Relaxed structures: BaIrAgIn2

A uniaxial stress strained BaIrAgIn2 along [110]. Positive strain is tensile. The atoms and the rest of the lattice relaxed, so that the only stress is the imposed one.

BaIrAgIn2 (I4mm), -1% uniaxial strain along [110], relaxed in r2SCAN (VASP):
{"group": "Fmm2", "cell": {"a": 6.462, "b": 6.553, "c": 11.954}, "sites": [["Ag", "4a", 0, 0, 0.3939], ["Ba", "4a", 0, 0, 0.001], ["In", "8b", 0.25, 0.25, 0.2411], ["Ir", "4a", 0, 0, 0.6228]]}

BaIrAgIn2 (I4mm), -1% uniaxial strain along [110], relaxed in PBEsol (VASP):
{"group": "Fmm2", "cell": {"a": 6.356, "b": 6.437, "c": 11.901}, "sites": [["Ag", "4a", 0, 0, 0.393], ["Ba", "4a", 0, 0, 0.0032], ["In", "8b", 0.25, 0.25, 0.2425], ["Ir", "4a", 0, 0, 0.6187]]}

BaIrAgIn2 (I4mm), -0.5% uniaxial strain along [110], relaxed in r2SCAN (VASP):
{"group": "Fmm2", "cell": {"a": 6.494, "b": 6.539, "c": 11.933}, "sites": [["Ag", "4a", 0, 0, 0.3939], ["Ba", "4a", 0, 0, 0.0009], ["In", "8b", 0.25, 0.25, 0.2411], ["Ir", "4a", 0, 0, 0.623]]}

BaIrAgIn2 (I4mm), -0.5% uniaxial strain along [110], relaxed in PBEsol (VASP):
{"group": "Fmm2", "cell": {"a": 6.388, "b": 6.429, "c": 11.876}, "sites": [["Ag", "4a", 0, 0, 0.393], ["Ba", "4a", 0, 0, 0.003], ["In", "8b", 0.25, 0.25, 0.2425], ["Ir", "4a", 0, 0, 0.619]]}

BaIrAgIn2 (I4mm), +0.5% uniaxial strain along [110], relaxed in r2SCAN (VASP):
{"group": "Fmm2", "cell": {"a": 6.516, "b": 6.56, "c": 11.898}, "sites": [["Ag", "4a", 0, 0, 0.6062], ["Ba", "4a", 0, 0, 0.9993], ["In", "8b", 0.25, 0.25, 0.2591], ["Ir", "4a", 0, 0, 0.3763]]}

BaIrAgIn2 (I4mm), +0.5% uniaxial strain along [110], relaxed in PBEsol (VASP):
{"group": "Fmm2", "cell": {"a": 6.411, "b": 6.452, "c": 11.825}, "sites": [["Ag", "4a", 0, 0, 0.6072], ["Ba", "4a", 0, 0, 0.9972], ["In", "8b", 0.25, 0.25, 0.2577], ["Ir", "4a", 0, 0, 0.3802]]}

BaIrAgIn2 (I4mm), +1% uniaxial strain along [110], relaxed in r2SCAN (VASP):
{"group": "Fmm2", "cell": {"a": 6.502, "b": 6.592, "c": 11.877}, "sites": [["Ag", "4a", 0, 0, 0.6062], ["Ba", "4a", 0, 0, 0.9994], ["In", "8b", 0.25, 0.25, 0.2592], ["Ir", "4a", 0, 0, 0.376]]}

BaIrAgIn2 (I4mm), +1% uniaxial strain along [110], relaxed in PBEsol (VASP):
{"group": "Fmm2", "cell": {"a": 6.402, "b": 6.484, "c": 11.799}, "sites": [["Ag", "4a", 0, 0, 0.6073], ["Ba", "4a", 0, 0, 0.9973], ["In", "8b", 0.25, 0.25, 0.2578], ["Ir", "4a", 0, 0, 0.3799]]}

BaIrAgIn2 (I4mm), +1% uniaxial strain along [110], other dimensions held, relaxed in r2SCAN (VASP):
{"group": "Fmm2", "cell": {"a": 6.527, "b": 6.592, "c": 11.915}, "sites": [["Ag", "4a", 0, 0, 0.6059], ["Ba", "4a", 0, 0, 0.9995], ["In", "8b", 0.25, 0.25, 0.2595], ["Ir", "4a", 0, 0, 0.3757]]}

BaIrAgIn2 (I4mm), +1% uniaxial strain along [110], other dimensions held, relaxed in PBEsol (VASP):
{"group": "Fmm2", "cell": {"a": 6.42, "b": 6.484, "c": 11.85}, "sites": [["Ag", "4a", 0, 0, 0.6069], ["Ba", "4a", 0, 0, 0.9974], ["In", "8b", 0.25, 0.25, 0.258], ["Ir", "4a", 0, 0, 0.3797]]}
